Magnetic moments of Cs2NaCr3F12 (R-3m)

The starting structure is that of Cs2LiCr3F12 (R-3m), with Li replaced by Na.

Method
VASP relaxed the atoms and the lattice in PBE+U, with PBE PAW potentials (F, Na_pv, Cr_pv, Cs_sv), a 520 eV cutoff, Gaussian smearing of 0.05 eV, U = 3.7 eV on Cr d and 4×4×4 k-points along the computed cell's own vectors. r2SCAN was run once at that geometry, with no U, from the same starting spins. Its potential for Cr has the 3p shell in the core. The spins are collinear and spin–orbit coupling is left out, so no moment has an orbital part. An atom's moment is the part within a sphere round it, so the atoms' moments needn't add up to the cell's. In a test, such moments on V to Ni lay typically 0.2 to 0.4 μB from measured ordered moments. In a test, a search of spin orders like the one below ended with antiparallel spins for three in four known antiferromagnets, and with parallel ones for seven in eight ferromagnets.

Computing times, on virtual CPUs of a shared server
Method | k-points | Work | Runs | Total CPU time
PBE+U (VASP) | 4×4×4 | 1 cell of 18 atoms, relaxed | 4 | 88 min
r2SCAN (VASP) | 4×4×4 | 1 cell of 18 atoms, fixed geometry | 1 | 56 min
A total includes any relaxation, mostly from another method's geometry, and further runs for band edges, spin states, other properties or references, whose cells and meshes can differ.

The PBE+U formation energy is against the pure elements, each relaxed by the same method but with no U on Cr. It includes the fitted corrections of Wang et al. (2021) that the Materials Project uses: −0.462 eV for each F and −1.999 eV for each Cr. In a test on known compounds, such values lay typically 0.05 eV per atom from measured enthalpies, and over 0.18 in one case of ten. It doesn't show whether the crystal is stable against other compounds.

Results
Property | Method and value
Net spin moment of the 18-atom cell | PBE+U gives 9.00 μB, r2SCAN gives 8.99 μB
Formation energy | PBE+U gives −3.119 eV/atom
Volume | PBE+U gives 16.97 Å³ per atom

In PBE+U the state given has parallel spins, and a gap at the computed k-points. Its spins started with sizes of 4 μB on Cr. The crystal was first relaxed from a start with parallel spins, and one other pattern of signs was then tried at that geometry. The first state is the one given. The other had antiparallel spins that don't cancel, with a net moment of 3.00 μB for this cell, and lay within 1 meV per atom of Cr of it, above or below. So small a difference leaves the true order open. The relaxation kept the symmetry of the atoms and their starting spins. Any distortions of under 0.02 Å were then averaged out.

Structure
The crystal is trigonal (R-3m). Its 18-atom cell in fractional coordinates:
a, b, c = 7.634, 7.634, 7.634 Å; α, β, γ = 58.72°, 58.72°, 58.72°
F 0.918 0.3038 0.3038
F 0.3715 0.9132 0.9132
F 0.3038 0.3038 0.918
F 0.9132 0.9132 0.3715
F 0.9132 0.3715 0.9132
F 0.3038 0.918 0.3038
F 0.082 0.6962 0.6962
F 0.6285 0.0868 0.0868
F 0.6962 0.6962 0.082
F 0.0868 0.0868 0.6285
F 0.0868 0.6285 0.0868
F 0.6962 0.082 0.6962
Na 0 0 0
Cr 0.5 0 0
Cr 0 0 0.5
Cr 0 0.5 0
Cs 0.3739 0.3739 0.3739
Cs 0.6261 0.6261 0.6261

Spin moments in μB, in the same order of atoms:
PBE+U: 0.00 0.01 0.00 0.01 0.01 0.00 0.00 0.01 0.00 0.01 0.01 0.00 0.00 2.90 2.90 2.90 0.00 0.00
r2SCAN: 0.01 0.02 0.01 0.02 0.02 0.01 0.01 0.02 0.01 0.02 0.02 0.01 0.00 2.86 2.86 2.86 0.00 0.00